Relaxed structures: Ca2NF

One point defect at a time was put into Ca2NF: N vacancy; Ca vacancy. The perfect cell has 28 atoms. Its lattice was held, and the atoms relaxed.

A neutral N vacancy in Ca2NF (R-3m), 28-atom cell, spin-polarized, relaxed in PBE (Quantum ESPRESSO):
{"group": "R-3", "cell": {"a": 9.365, "c": 17.437}, "sites": [["Ca", "6c", 0, 0, 0.2409], ["Ca", "18f", 0.0443, 0.2485, 0.425], ["Ca", "18f", 0.047, 0.2363, 0.9057], ["F", "3a", 0, 0, 0], ["F", "18f", 0.0565, 0.4479, 0.3373], ["N", "18f", 0.0519, 0.2413, 0.1702]]}

A neutral Ca vacancy in Ca2NF (R-3m), 28-atom cell, spin-polarized, relaxed in PBE (Quantum ESPRESSO):
{"group": "R3", "cell": {"a": 9.365, "c": 17.437}, "sites": [["Ca", "3a", 0, 0, 0.2368], ["Ca", "9b", 0.0462, 0.2348, 0.9032], ["Ca", "9b", 0.0478, 0.24, 0.4267], ["Ca", "9b", 0.1431, 0.7183, 0.7591], ["Ca", "9b", 0.1525, 0.7251, 0.2433], ["F", "3a", 0, 0, 0.9966], ["F", "9b", 0.0456, 0.2685, 0.6629], ["F", "9b", 0.1386, 0.7034, 0.0014], ["N", "3a", 0, 0, 0.5023], ["N", "9b", 0.0471, 0.2375, 0.1652], ["N", "9b", 0.1284, 0.718, 0.5059]]}
